Relaxed structures: Zn2STe

A uniaxial stress strained Zn2STe along [11-20]. Positive strain is tensile. Indices refer to the conventional cell of the ordered crystal (P3m1). The atoms and the rest of the lattice relaxed, so that the only stress is the imposed one.

Zn2STe (P3m1), relaxed in HSE06:
{"group": "P3m1", "cell": {"a": 4.098, "c": 13.393}, "sites": [["S", "1a", 0, 0, 0.9262], ["S", "1b", "1/3", "2/3", 0.7004], ["Te", "1b", "1/3", "2/3", 0.1734], ["Te", "1c", "2/3", "1/3", 0.4477], ["Zn", "1a", 0, 0, 0.7505], ["Zn", "1b", "1/3", "2/3", 0.5258], ["Zn", "1b", "1/3", "2/3", 0.9751], ["Zn", "1c", "2/3", "1/3", 0.2509]]}

Zn2STe (P3m1), relaxed in PBE0-1/3:
{"group": "P3m1", "cell": {"a": 4.087, "c": 13.36}, "sites": [["S", "1a", 0, 0, 0.9262], ["S", "1b", "1/3", "2/3", 0.7005], ["Te", "1b", "1/3", "2/3", 0.1733], ["Te", "1c", "2/3", "1/3", 0.4477], ["Zn", "1a", 0, 0, 0.7504], ["Zn", "1b", "1/3", "2/3", 0.5259], ["Zn", "1b", "1/3", "2/3", 0.975], ["Zn", "1c", "2/3", "1/3", 0.2509]]}

Zn2STe (P3m1), +1% uniaxial strain along [11-20], relaxed in HSE06:
{"group": "Cm", "cell": {"a": 7.072, "b": 4.139, "c": 13.367, "beta": 90.02}, "sites": [["S", "2a", 0.3337, 0, 0.2994], ["S", "2a", 0.4971, 0.5, 0.0736], ["Te", "2a", 0.1696, 0.5, 0.5521], ["Te", "2a", 0.333, 0, 0.8263], ["Zn", "2a", 0.1683, 0.5, 0.7494], ["Zn", "2a", 0.3312, 0, 0.025], ["Zn", "2a", 0.3342, 0, 0.4745], ["Zn", "2a", 0.4996, 0.5, 0.2496]]}

Zn2STe (P3m1), +1% uniaxial strain along [11-20], relaxed in PBEsol:
{"group": "Cm", "cell": {"a": 6.98, "b": 4.085, "c": 13.204, "beta": 90.01}, "sites": [["S", "2a", 0.3338, 0, 0.2991], ["S", "2a", 0.4969, 0.5, 0.0735], ["Te", "2a", 0.1697, 0.5, 0.5522], ["Te", "2a", 0.333, 0, 0.8267], ["Zn", "2a", 0.1683, 0.5, 0.7491], ["Zn", "2a", 0.3312, 0, 0.0254], ["Zn", "2a", 0.3343, 0, 0.474], ["Zn", "2a", 0.4995, 0.5, 0.2501]]}

Zn2STe (P3m1), +1% uniaxial strain along [11-20], relaxed in r2SCAN:
{"group": "Cm", "cell": {"a": 7.035, "b": 4.117, "c": 13.289, "beta": 90.02}, "sites": [["S", "2a", 0.3337, 0, 0.2994], ["S", "2a", 0.4969, 0.5, 0.0737], ["Te", "2a", 0.1697, 0.5, 0.552], ["Te", "2a", 0.333, 0, 0.8263], ["Zn", "2a", 0.1684, 0.5, 0.7493], ["Zn", "2a", 0.3311, 0, 0.0251], ["Zn", "2a", 0.3343, 0, 0.4743], ["Zn", "2a", 0.4996, 0.5, 0.2499]]}

Zn2STe (P3m1), +2% uniaxial strain along [11-20], relaxed in HSE06:
{"group": "Cm", "cell": {"a": 7.047, "b": 4.18, "c": 13.341, "beta": 90.03}, "sites": [["S", "2a", 0.334, 0, 0.2993], ["S", "2a", 0.4941, 0.5, 0.0734], ["Te", "2a", 0.1726, 0.5, 0.5519], ["Te", "2a", 0.3327, 0, 0.8261], ["Zn", "2a", 0.17, 0.5, 0.7497], ["Zn", "2a", 0.3289, 0, 0.0252], ["Zn", "2a", 0.3352, 0, 0.4747], ["Zn", "2a", 0.4993, 0.5, 0.2497]]}

Zn2STe (P3m1), +2% uniaxial strain along [11-20], relaxed in PBEsol:
{"group": "Cm", "cell": {"a": 6.954, "b": 4.125, "c": 13.177, "beta": 90.03}, "sites": [["S", "2a", 0.3343, 0, 0.299], ["S", "2a", 0.4936, 0.5, 0.0733], ["Te", "2a", 0.1729, 0.5, 0.552], ["Te", "2a", 0.3326, 0, 0.8264], ["Zn", "2a", 0.17, 0.5, 0.7494], ["Zn", "2a", 0.3288, 0, 0.0255], ["Zn", "2a", 0.3353, 0, 0.4742], ["Zn", "2a", 0.4991, 0.5, 0.2502]]}

Zn2STe (P3m1), +2% uniaxial strain along [11-20], relaxed in r2SCAN:
{"group": "Cm", "cell": {"a": 7.009, "b": 4.158, "c": 13.263, "beta": 90.03}, "sites": [["S", "2a", 0.3341, 0, 0.2993], ["S", "2a", 0.4938, 0.5, 0.0735], ["Te", "2a", 0.1728, 0.5, 0.5518], ["Te", "2a", 0.3327, 0, 0.8261], ["Zn", "2a", 0.17, 0.5, 0.7496], ["Zn", "2a", 0.3287, 0, 0.0252], ["Zn", "2a", 0.3354, 0, 0.4746], ["Zn", "2a", 0.4992, 0.5, 0.25]]}

Zn2STe (P3m1), +3% uniaxial strain along [11-20], relaxed in HSE06:
{"group": "Cm", "cell": {"a": 7.022, "b": 4.221, "c": 13.315, "beta": 90.05}, "sites": [["S", "2a", 0.3344, 0, 0.2992], ["S", "2a", 0.491, 0.5, 0.0733], ["Te", "2a", 0.1757, 0.5, 0.5517], ["Te", "2a", 0.3323, 0, 0.8259], ["Zn", "2a", 0.1716, 0.5, 0.75], ["Zn", "2a", 0.3265, 0, 0.0253], ["Zn", "2a", 0.3362, 0, 0.475], ["Zn", "2a", 0.499, 0.5, 0.2498]]}

Zn2STe (P3m1), +3% uniaxial strain along [11-20], relaxed in PBEsol:
{"group": "Cm", "cell": {"a": 6.928, "b": 4.166, "c": 13.15, "beta": 90.05}, "sites": [["S", "2a", 0.3348, 0, 0.2988], ["S", "2a", 0.4903, 0.5, 0.0731], ["Te", "2a", 0.1762, 0.5, 0.5518], ["Te", "2a", 0.3322, 0, 0.8262], ["Zn", "2a", 0.1717, 0.5, 0.7497], ["Zn", "2a", 0.3264, 0, 0.0257], ["Zn", "2a", 0.3365, 0, 0.4745], ["Zn", "2a", 0.4987, 0.5, 0.2502]]}

Zn2STe (P3m1), +3% uniaxial strain along [11-20], relaxed in r2SCAN:
{"group": "Cm", "cell": {"a": 6.983, "b": 4.199, "c": 13.237, "beta": 90.05}, "sites": [["S", "2a", 0.3345, 0, 0.2992], ["S", "2a", 0.4905, 0.5, 0.0734], ["Te", "2a", 0.1761, 0.5, 0.5516], ["Te", "2a", 0.3323, 0, 0.8258], ["Zn", "2a", 0.1717, 0.5, 0.7498], ["Zn", "2a", 0.3262, 0, 0.0254], ["Zn", "2a", 0.3365, 0, 0.4748], ["Zn", "2a", 0.4989, 0.5, 0.25]]}

Zn2STe (P3m1), +3% uniaxial strain along [11-20], relaxed in PBE0-1/3:
{"group": "Cm", "cell": {"a": 7.003, "b": 4.21, "c": 13.281, "beta": 90.06}, "sites": [["S", "2a", 0.3343, 0, 0.299], ["S", "2a", 0.4909, 0.5, 0.0733], ["Te", "2a", 0.1758, 0.5, 0.5517], ["Te", "2a", 0.3324, 0, 0.826], ["Zn", "2a", 0.1717, 0.5, 0.75], ["Zn", "2a", 0.3265, 0, 0.0254], ["Zn", "2a", 0.3363, 0, 0.4749], ["Zn", "2a", 0.4988, 0.5, 0.2498]]}

Zn2STe (P3m1), +3% uniaxial strain along [11-20], other dimensions held, relaxed in HSE06:
{"group": "Cm", "cell": {"a": 7.098, "b": 4.221, "c": 13.393, "beta": 90.0}, "sites": [["S", "2a", 0.334, 0, 0.7004], ["S", "2a", 0.4939, 0.5, 0.9265], ["Te", "2a", 0.1728, 0.5, 0.4484], ["Te", "2a", 0.3325, 0, 0.1743], ["Zn", "2a", 0.1701, 0.5, 0.25], ["Zn", "2a", 0.3283, 0, 0.975], ["Zn", "2a", 0.3352, 0, 0.5249], ["Zn", "2a", 0.4997, 0.5, 0.7504]]}

Zn2STe (P3m1), +3% uniaxial strain along [11-20], other dimensions held, relaxed in PBEsol:
{"group": "Cm", "cell": {"a": 7.005, "b": 4.166, "c": 13.23, "beta": 90.0}, "sites": [["S", "2a", 0.3343, 0, 0.7007], ["S", "2a", 0.4934, 0.5, 0.9267], ["Te", "2a", 0.1731, 0.5, 0.4483], ["Te", "2a", 0.3324, 0, 0.1741], ["Zn", "2a", 0.1701, 0.5, 0.2503], ["Zn", "2a", 0.3284, 0, 0.9746], ["Zn", "2a", 0.3353, 0, 0.5253], ["Zn", "2a", 0.4995, 0.5, 0.7499]]}

Zn2STe (P3m1), +3% uniaxial strain along [11-20], other dimensions held, relaxed in r2SCAN:
{"group": "Cm", "cell": {"a": 7.061, "b": 4.199, "c": 13.315, "beta": 90.0}, "sites": [["S", "2a", 0.3341, 0, 0.7005], ["S", "2a", 0.4936, 0.5, 0.9264], ["Te", "2a", 0.1731, 0.5, 0.4485], ["Te", "2a", 0.3325, 0, 0.1744], ["Zn", "2a", 0.1702, 0.5, 0.2501], ["Zn", "2a", 0.3281, 0, 0.9749], ["Zn", "2a", 0.3355, 0, 0.525], ["Zn", "2a", 0.4997, 0.5, 0.7501]]}
